Computed properties of YPd5Ge (P4/mmm)

This crystal was derived from YPd5Si (P4/mmm) by replacing Si by Ge.

We optimised the atoms and lattice with plane-wave r2SCAN, keeping the symmetry. For comparison we relaxed it with the hybrid HSE06 and PBEsol.

Computing times, on virtual CPUs of a shared Intel Xeon server
Method | k-points | One run
r2SCAN | 9×9×5 | 77 s on 1 CPU
PBEsol | 9×9×5 | 46 s on 1 CPU
r2SCAN+rVV10 | 9×9×5 | 43 s on 1 CPU
HSE06 | 7×7×4 | 64 s on 4 CPUs
One run is the wall time to compute the 7-atom cell from scratch, at fixed geometry with those k-points, plus any analysis of its bands, orbitals and charges, which differs between methods.

The resistivity is only the part that phonons cause in a perfect, ordered crystal, by the Boltzmann equation with harmonic phonons and no thermal expansion. In tests, half of 74 compounds measured 1.1 to 2 times r2SCAN's value, or 1.2 to 2.1 times PBEsol's, in part from their defects. A quarter measured more, carbides often several times as much, and a few about a third less than was computed. The mean over directions is the inverse of the mean conductivity, and is near a polycrystal's value. HSE06 tends to make a metal's bands too wide and its moments too large, so a GGA is often nearer to measurement. The density of states is a broadened average over interpolated bands, and can be 20% or more from the value at the Fermi level itself.

The crystal is tetragonal (P4/mmm). Its primitive cell in POSCAR format:
YPd5Ge
1.0
4.0517 0 0
0 4.0517 0
0 0 7.1549
Ge Y Pd
1 1 5
Direct
0.5 0.5 0.5
0 0 0
0.5 0.5 0
0 0.5 0.2944
0 0.5 0.7056
0.5 0 0.2944
0.5 0 0.7056

Formation energy (eV/atom): r2SCAN gives −0.764, HSE06 gives −0.945, PBEsol gives −0.749
Volume per atom (Å³): r2SCAN gives 16.78, HSE06 gives 16.76, PBEsol gives 16.39
Resistivity from phonons at 300 K (mean over directions), in μΩ cm: r2SCAN gives 6.23, PBEsol gives 6.15
Bulk modulus (GPa): PBEsol gives 156
Density of states at E_F (states/eV per atom): r2SCAN gives 0.15, HSE06 gives 0.13, PBEsol gives 0.15
Shear modulus (GPa): PBEsol gives 61

It has no band gap in r2SCAN. It has none in HSE06 either.

At 0 K, r2SCAN finds no imaginary vibration in a supercell of 126 atoms.